Relaxed structures: Co5Ga6

A uniaxial stress strained Co5Ga6 along [100]. Positive strain is tensile. The atoms and the rest of the lattice relaxed, so that the only stress is the imposed one.

Co5Ga6 (Immm), relaxed in PBEsol (GPAW):
{"group": "Immm", "cell": {"a": 4.03, "b": 5.595, "c": 12.07}, "sites": [["Co", "2a", 0, 0, 0], ["Co", "4i", 0, 0, 0.3252], ["Co", "4j", 0, 0.5, 0.3382], ["Ga", "4h", 0, 0.2328, 0.5], ["Ga", "8l", 0, 0.2593, 0.1612]]}

Co5Ga6 (Immm), -2% uniaxial strain along [100], relaxed in r2SCAN (VASP):
{"group": "Immm", "cell": {"a": 3.935, "b": 5.625, "c": 12.065}, "sites": [["Co", "2a", 0, 0, 0], ["Co", "4i", 0, 0, 0.3249], ["Co", "4j", 0, 0.5, 0.3394], ["Ga", "4h", 0, 0.2301, 0.5], ["Ga", "8l", 0, 0.2591, 0.1614]]}

Co5Ga6 (Immm), -2% uniaxial strain along [100], relaxed in PBEsol (GPAW):
{"group": "Immm", "cell": {"a": 3.95, "b": 5.649, "c": 12.095}, "sites": [["Co", "2a", 0, 0, 0], ["Co", "4i", 0, 0, 0.3246], ["Co", "4j", 0, 0.5, 0.3392], ["Ga", "4h", 0, 0.2304, 0.5], ["Ga", "8l", 0, 0.2591, 0.1612]]}

Co5Ga6 (Immm), -1% uniaxial strain along [100], relaxed in r2SCAN (VASP):
{"group": "Immm", "cell": {"a": 3.975, "b": 5.599, "c": 12.051}, "sites": [["Co", "2a", 0, 0, 0], ["Co", "4i", 0, 0, 0.3251], ["Co", "4j", 0, 0.5, 0.339], ["Ga", "4h", 0, 0.2312, 0.5], ["Ga", "8l", 0, 0.2593, 0.1614]]}

Co5Ga6 (Immm), -1% uniaxial strain along [100], relaxed in PBEsol (GPAW):
{"group": "Immm", "cell": {"a": 3.99, "b": 5.62, "c": 12.083}, "sites": [["Co", "2a", 0, 0, 0], ["Co", "4i", 0, 0, 0.3249], ["Co", "4j", 0, 0.5, 0.3387], ["Ga", "4h", 0, 0.2316, 0.5], ["Ga", "8l", 0, 0.2592, 0.1612]]}

Co5Ga6 (Immm), +1% uniaxial strain along [100], relaxed in r2SCAN (VASP):
{"group": "Immm", "cell": {"a": 4.056, "b": 5.556, "c": 12.019}, "sites": [["Co", "2a", 0, 0, 0], ["Co", "4i", 0, 0, 0.3256], ["Co", "4j", 0, 0.5, 0.3381], ["Ga", "4h", 0, 0.2334, 0.5], ["Ga", "8l", 0, 0.2595, 0.1613]]}

Co5Ga6 (Immm), +1% uniaxial strain along [100], relaxed in PBEsol (GPAW):
{"group": "Immm", "cell": {"a": 4.071, "b": 5.572, "c": 12.055}, "sites": [["Co", "2a", 0, 0, 0], ["Co", "4i", 0, 0, 0.3255], ["Co", "4j", 0, 0.5, 0.3378], ["Ga", "4h", 0, 0.2339, 0.5], ["Ga", "8l", 0, 0.2594, 0.1612]]}

Co5Ga6 (Immm), +2% uniaxial strain along [100], relaxed in r2SCAN (VASP):
{"group": "Immm", "cell": {"a": 4.096, "b": 5.537, "c": 12.004}, "sites": [["Co", "2a", 0, 0, 0], ["Co", "4i", 0, 0, 0.3259], ["Co", "4j", 0, 0.5, 0.3377], ["Ga", "4h", 0, 0.2344, 0.5], ["Ga", "8l", 0, 0.2596, 0.1613]]}

Co5Ga6 (Immm), +2% uniaxial strain along [100], relaxed in PBEsol (GPAW):
{"group": "Immm", "cell": {"a": 4.111, "b": 5.552, "c": 12.039}, "sites": [["Co", "2a", 0, 0, 0], ["Co", "4i", 0, 0, 0.3258], ["Co", "4j", 0, 0.5, 0.3374], ["Ga", "4h", 0, 0.235, 0.5], ["Ga", "8l", 0, 0.2595, 0.1612]]}

Co5Ga6 (Immm), +2% uniaxial strain along [100], other dimensions held, relaxed in r2SCAN (VASP):
{"group": "Immm", "cell": {"a": 4.096, "b": 5.576, "c": 12.036}, "sites": [["Co", "2a", 0, 0, 0], ["Co", "4i", 0, 0, 0.3259], ["Co", "4j", 0, 0.5, 0.338], ["Ga", "4h", 0, 0.2342, 0.5], ["Ga", "8l", 0, 0.2594, 0.1615]]}

Co5Ga6 (Immm), +2% uniaxial strain along [100], other dimensions held, relaxed in PBEsol (GPAW):
{"group": "Immm", "cell": {"a": 4.111, "b": 5.595, "c": 12.07}, "sites": [["Co", "2a", 0, 0, 0], ["Co", "4i", 0, 0, 0.3258], ["Co", "4j", 0, 0.5, 0.3377], ["Ga", "4h", 0, 0.2347, 0.5], ["Ga", "8l", 0, 0.2593, 0.1614]]}
